Relaxed structures: TiAgAl2

In TiAgAl2, every Al atom was replaced by Cu, Ga or Ru. Each began in the structure of TiAgAl2, and the atoms and the lattice relaxed within its symmetry.

TiAgAl2 (I-4m2), relaxed in PBEsol (our DFT code):
{"group": "I-4m2", "cell": {"a": 3.887, "c": 8.454}, "sites": [["Ag", "2c", 0, 0.5, 0.25], ["Al", "2b", 0, 0, 0.5], ["Al", "2d", 0, 0.5, 0.75], ["Ti", "2a", 0, 0, 0]]}

TiAgAl2 (I-4m2), relaxed in PBE (VASP):
{"group": "I-4m2", "cell": {"a": 3.929, "c": 8.57}, "sites": [["Ag", "2c", 0, 0.5, 0.25], ["Al", "2b", 0, 0, 0.5], ["Al", "2d", 0, 0.5, 0.75], ["Ti", "2a", 0, 0, 0]]}

TiAgCu2 (I-4m2), relaxed in PBE (VASP):
{"group": "I-4m2", "cell": {"a": 3.984, "c": 7.373}, "sites": [["Ag", "2c", 0, 0.5, 0.25], ["Cu", "2b", 0, 0, 0.5], ["Cu", "2d", 0, 0.5, 0.75], ["Ti", "2a", 0, 0, 0]]}

TiAgGa2 (I-4m2), relaxed in PBE (VASP):
{"group": "I-4m2", "cell": {"a": 3.907, "c": 8.773}, "sites": [["Ag", "2c", 0, 0.5, 0.25], ["Ga", "2b", 0, 0, 0.5], ["Ga", "2d", 0, 0.5, 0.75], ["Ti", "2a", 0, 0, 0]]}

TiAgGa2 (I-4m2), relaxed in r2SCAN (our DFT code):
{"group": "I-4m2", "cell": {"a": 3.865, "c": 8.705}, "sites": [["Ag", "2c", 0, 0.5, 0.25], ["Ga", "2b", 0, 0, 0.5], ["Ga", "2d", 0, 0.5, 0.75], ["Ti", "2a", 0, 0, 0]]}

TiAgRu2 (I-4m2), unstable to distortion according to a learned potential, relaxed in PBE (VASP):
{"group": "I-4m2", "cell": {"a": 3.889, "c": 7.939}, "sites": [["Ag", "2c", 0, 0.5, 0.25], ["Ru", "2b", 0, 0, 0.5], ["Ru", "2d", 0, 0.5, 0.75], ["Ti", "2a", 0, 0, 0]]}

TiAgCu2 (I-4m2), held on the lattice of TiAgAl2, spin-polarized, relaxed in PBEsol (our DFT code):
{"group": "I-4m2", "cell": {"a": 3.887, "c": 8.454}, "sites": [["Ag", "2c", 0, 0.5, 0.25], ["Cu", "2b", 0, 0, 0.5], ["Cu", "2d", 0, 0.5, 0.75], ["Ti", "2a", 0, 0, 0]]}

TiAgCu2 (I-4m2), held on the lattice of TiAgAl2, spin-polarized, relaxed in PBE (VASP):
{"group": "I-4m2", "cell": {"a": 3.929, "c": 8.57}, "sites": [["Ag", "2c", 0, 0.5, 0.25], ["Cu", "2b", 0, 0, 0.5], ["Cu", "2d", 0, 0.5, 0.75], ["Ti", "2a", 0, 0, 0]]}
